Na2Mn5O10 (P-1)

The starting structure is that of Na2Ni5O10 (P-1), with Ni replaced by Mn.

Method
VASP relaxed the atoms and the lattice in PBE+U, with PBE PAW potentials (O, Na_pv, Mn_pv), a 520 eV cutoff, Gaussian smearing of 0.05 eV, U = 3.9 eV on Mn d and 5×4×4 k-points along the computed cell's own vectors. r2SCAN was run once at that geometry, with no U, from the same starting spins. The spins are collinear and spin–orbit coupling is left out, so no moment has an orbital part. An atom's moment is the part within a sphere round it, so the atoms' moments needn't add up to the cell's. In a test, such moments on V to Ni lay typically 0.2 to 0.4 μB from measured ordered moments. In a test, a search of spin orders like the one below ended with antiparallel spins for three in four known antiferromagnets, and with parallel ones for seven in eight ferromagnets.

Computing times, on virtual CPUs of a shared Intel Xeon server
Method | k-points | Work | Runs | Total CPU time
PBE+U (VASP) | 5×4×4 | 1 cell of 17 atoms, relaxed | 15 | 6.3 h
r2SCAN (VASP) | 5×4×4 | 1 cell of 17 atoms, fixed geometry | 1 | 59 min
A total includes any relaxation, mostly from another method's geometry, and further runs for band edges, spin states, other properties or references, whose cells and meshes can differ.

A machine-learned potential finds that the relaxed structure, once disturbed, distorts and gains about 10 meV per atom or more. In a metal, r2SCAN tends to overstate moments. The PBE+U formation energy is against the pure elements, each relaxed by the same method but with no U on Mn. It includes the fitted corrections of Wang et al. (2021) that the Materials Project uses: −0.687 eV for each O and −1.668 eV for each Mn. In a test on known compounds, such values lay typically 0.05 eV per atom from measured enthalpies, and over 0.18 in one case of ten. It doesn't show whether the crystal is stable against other compounds.

Results
Property | Method and value
Net spin moment of the 17-atom cell | PBE+U gives 17.00 μB, r2SCAN gives 17.00 μB
Formation energy | PBE+U gives −1.955 eV/atom
Volume | PBE+U gives 12.85 Å³ per atom

In PBE+U the state given has parallel spins, and no gap or one of under 0.1 eV. Its spins started with sizes of 5 μB on Mn. The crystal was first relaxed from a start with parallel spins, and two other patterns of signs were then tried at that geometry. The first state is the one given. The nearest other had antiparallel spins that don't cancel, with a net moment of 5.00 μB for this cell, and lay 34 meV per atom of Mn above it. An order that wasn't tried may lie lower. The relaxation kept the symmetry of the atoms and their starting spins. Any distortions of under 0.02 Å were then averaged out.

Structure
The crystal is triclinic, P-1 (No. 2), with a = 5.254 Å, b = 6.621 Å, c = 7.268 Å, α = 112.7°, β = 97.3°, γ = 104.6°. These and the sites are of the conventional cell, and the computed one has 17 atoms.

Element | Site | Position | Spin moment in PBE+U (μB) | Spin moment in r2SCAN (μB)
O | 2i | 0.3476, 0.3895, 0.5750 | −0.04 | 0.05
O | 2i | 0.7001, 0.1936, 0.3694 | −0.10 | −0.02
O | 2i | 0.0938, 0.3984, 0.2367 | −0.10 | −0.03
O | 2i | 0.1313, 0.9910, 0.1681 | −0.10 | −0.01
O | 2i | 0.4795, 0.2070, 0.0305 | −0.10 | −0.01
Na | 2i | 0.3764, 0.7599, 0.2592 | 0.00 | 0.00
Mn | 2i | 0.4017, 0.2999, 0.3020 | 3.22 | 3.00
Mn | 1g | 0, 1/2, 1/2 | 3.88 | 3.74
Mn | 2i | 0.8003, 0.0945, 0.1032 | 3.65 | 3.44